Relaxed structures: HfZrC

Films of HfZrC with (100) faces were cut to different thicknesses. Each has the bulk's composition, and bare surfaces. Indices refer to the conventional cell of the ordered crystal (Pmn21). On the tetragonal axes of the simpler crystal in which Zr and Hf aren't told apart, (100) is of the type {001}. The in-plane lattice was held at the bulk's, and all atoms relaxed.

The (100) surface of HfZrC (Pmn21), 5.0 Å film, relaxed in LDA:
9
Lattice="5.378 0 0 0 5.3742 0 0 0 16.3193" pbc="T T F"
C 4.011 0.029 6.607
Zr 0.16 1.507 6.594
Hf 2.531 3.864 6.673
Hf 2.915 1.091 8.16
C 1.354 2.663 8.16
Zr 5.141 4.256 8.16
Hf 2.531 3.864 9.646
C 4.011 0.029 9.713
Zr 0.16 1.507 9.725

The (100) surface of HfZrC (Pmn21), 6.6 Å film, relaxed in LDA:
12
Lattice="5.378 0 0 0 5.3742 0 0 0 17.9789" pbc="T T F"
Zr 0.145 1.489 6.577
Hf 2.558 3.882 6.649
C 3.997 0.047 6.661
C 1.37 2.665 8.028
Hf 2.931 1.086 8.244
Zr 5.149 4.267 8.216
Hf 2.447 3.773 9.735
Zr 0.229 1.58 9.763
C 4.008 5.352 9.951
Hf 2.82 1.194 11.33
C 1.381 2.734 11.318
Zr 5.233 4.177 11.402

The (100) surface of HfZrC (Pmn21), 8.3 Å film, relaxed in LDA:
15
Lattice="5.378 0 0 0 5.3742 0 0 0 19.6386" pbc="T T F"
Zr 0.162 1.503 6.56
C 3.992 0.069 6.652
Hf 2.545 3.881 6.66
C 1.368 2.669 8.071
Hf 2.927 1.086 8.231
Zr 5.138 4.263 8.18
Zr 0.244 1.584 9.819
Hf 2.423 3.754 9.819
C 4.014 5.34 9.819
Hf 2.927 1.086 11.407
Zr 5.138 4.263 11.459
C 1.368 2.669 11.567
C 3.992 0.069 12.986
Hf 2.545 3.881 12.979
Zr 0.162 1.503 13.079

The (100) surface of HfZrC (Pmn21), 10.0 Å film, relaxed in LDA:
18
Lattice="5.378 0 0 0 5.3742 0 0 0 21.2982" pbc="T T F"
Zr 0.157 1.506 6.551
C 3.99 0.082 6.655
Hf 2.551 3.891 6.663
C 1.369 2.67 8.061
Hf 2.928 1.085 8.241
Zr 5.133 4.268 8.176
Zr 0.242 1.578 9.791
Hf 2.435 3.758 9.799
C 4.012 5.347 9.868
C 1.366 2.66 11.43
Hf 2.943 1.071 11.499
Zr 5.136 4.265 11.507
Zr 0.245 1.581 13.123
Hf 2.45 3.772 13.057
C 4.009 5.357 13.238
Hf 2.827 1.204 14.635
C 1.388 2.769 14.643
Zr 5.221 4.193 14.748
